Relaxed structures: BaRhCu2

Films of BaRhCu2 with (11-20) faces were cut to different thicknesses. Each has the bulk's composition, and bare surfaces. The in-plane lattice was held at the bulk's, and all atoms relaxed.

The (11-20) surface of BaRhCu2 (R3m), 4.3 Å film, relaxed in r2SCAN:
8
Lattice="7.3446 -0.0287 0 -2.2439 5.5006 0 0 0 15.1432" pbc="T T F"
Ba 2.379 2.692 6.331
Cu 4.731 0.721 6.512
Cu -1.136 2.867 6.474
Rh 0.495 4.735 6.622
Rh 5.289 1.97 8.521
Cu -0.063 3.485 8.632
Cu 3.658 0.102 8.669
Ba 4.93 5.427 8.812

The (11-20) surface of BaRhCu2 (R3m), 4.3 Å film, relaxed in PBEsol:
8
Lattice="7.2568 0.0045 0 -2.1925 5.4283 0 0 0 15.1432" pbc="T T F"
Ba 2.361 2.659 6.377
Cu 4.69 0.729 6.509
Cu -1.113 2.834 6.469
Rh 0.502 4.696 6.627
Rh 5.227 1.984 8.517
Cu -0.035 3.441 8.634
Cu 3.612 0.122 8.674
Ba 4.894 5.375 8.766

The (11-20) surface of BaRhCu2 (R3m), 6.4 Å film, relaxed in r2SCAN:
12
Lattice="7.3446 -0.0287 0 -2.2439 5.5006 0 0 0 17.2864" pbc="T T F"
Ba 2.395 2.765 6.118
Rh 0.51 4.666 6.534
Cu 4.674 0.779 6.583
Cu -1.135 2.794 6.557
Cu 3.617 0.081 8.643
Rh 5.168 2.061 8.643
Cu 0.016 3.436 8.643
Ba 5.06 5.427 8.643
Cu 4.674 0.779 10.703
Cu -1.135 2.794 10.729
Rh 0.51 4.666 10.752
Ba 2.395 2.765 11.168

The (11-20) surface of BaRhCu2 (R3m), 6.4 Å film, relaxed in PBEsol:
12
Lattice="7.2568 0.0045 0 -2.1925 5.4283 0 0 0 17.2864" pbc="T T F"
Ba 2.385 2.724 6.185
Rh 0.517 4.629 6.54
Cu 4.644 0.778 6.591
Cu -1.108 2.757 6.562
Cu 3.558 0.116 8.643
Rh 5.096 2.081 8.643
Cu 0.033 3.399 8.643
Ba 5.017 5.39 8.643
Cu 4.644 0.778 10.696
Cu -1.108 2.757 10.724
Rh 0.517 4.629 10.746
Ba 2.385 2.724 11.102

The (11-20) surface of BaRhCu2 (R3m), 8.6 Å film, relaxed in r2SCAN:
16
Lattice="7.3446 -0.0287 0 -2.2439 5.5006 0 0 0 19.4296" pbc="T T F"
Ba 2.39 2.768 6.089
Cu 6.187 2.785 6.538
Cu 4.65 0.777 6.562
Rh 0.504 4.669 6.553
Ba 5.083 5.457 8.512
Rh 5.19 2.013 8.62
Cu 3.658 0.026 8.673
Cu -0.035 3.476 8.669
Cu 4.759 0.711 10.76
Cu -1.136 2.791 10.757
Rh 0.396 4.778 10.81
Ba 2.533 2.721 10.917
Cu 3.637 0.049 12.892
Rh 5.298 1.904 12.877
Cu -0.144 3.542 12.868
Ba 7.184 0.004 13.341

The (11-20) surface of BaRhCu2 (R3m), 8.6 Å film, relaxed in PBEsol:
16
Lattice="7.2568 0.0045 0 -2.1925 5.4283 0 0 0 19.4296" pbc="T T F"
Ba 2.385 2.719 6.186
Cu 6.132 2.777 6.549
Cu 4.63 0.768 6.574
Rh 0.512 4.632 6.563
Ba 5.041 5.423 8.536
Rh 5.113 2.036 8.625
Cu 3.602 0.054 8.677
Cu -0.019 3.438 8.674
Cu 4.705 0.726 10.756
Cu 6.134 2.77 10.753
Rh 0.388 4.748 10.804
Ba 2.509 2.706 10.893
Cu 3.599 0.061 12.88
Rh 5.236 1.92 12.866
Cu -0.094 3.48 12.856
Ba 7.11 0.008 13.244
